Computed properties of Rh4NiAgZn6 (I4/mmm)

Rh4NiAgZn6 was derived from Rh2PdZn3 (P4/mmm) by replacing 50% of the Pd by Ni in an ordered pattern, then replacing Pd by Ag.

r2SCAN: meta-GGA DFT (VASP), gave the structure
PBEsol: plane-wave DFT (VASP), relaxed for itself
MACE-MPA-0: machine-learned potential, relaxed for itself

Computing times, on virtual CPUs of a shared Intel Xeon server
Method | k-points | One run
r2SCAN (VASP) | 8×8×8 | 3.1 min on 12 CPUs
PBEsol (VASP) | 8×8×8 | 1.9 min on 6 CPUs
MACE-MPA-0 | n/a | under 1 s on 1 CPU
One run is the wall time to compute the 12-atom cell from scratch, at fixed geometry with those k-points, plus any analysis of its bands, orbitals and charges, which differs between methods.

The properties listed below are for a state with no moment on Ni. The density of states is a broadened average over interpolated bands, and can be 20% or more from the value at the Fermi level itself.

{"space_group": "I4/mmm (No. 139)", "abc_angstrom": [4.262, 4.262, 17.728], "angles": [90, 90, 90], "sites": [["Zn", "4d", 0, 0.5, 0.25], ["Zn", "8g", 0, 0.5, 0.0856], ["Rh", "4e", 0, 0, 0.1643], ["Rh", "4e", 0, 0, 0.3336], ["Ni", "2a", 0, 0, 0], ["Ag", "2b", 0, 0, 0.5]]}

At 0 K, MACE-MPA-0 finds no imaginary vibration in a supercell of 48 atoms.

Property | r2SCAN | PBEsol | MACE-MPA-0
Formation energy (eV/atom) | −0.343 | −0.309 | −0.320
Volume per atom (Å³) | 13.42 | 13.21 | 13.92
Bulk modulus (GPa) | n/a | n/a | 142
Density of states within 0.4 eV of E_F (states/eV per atom) | 0.39 | 0.46 | n/a

It has no band gap in r2SCAN.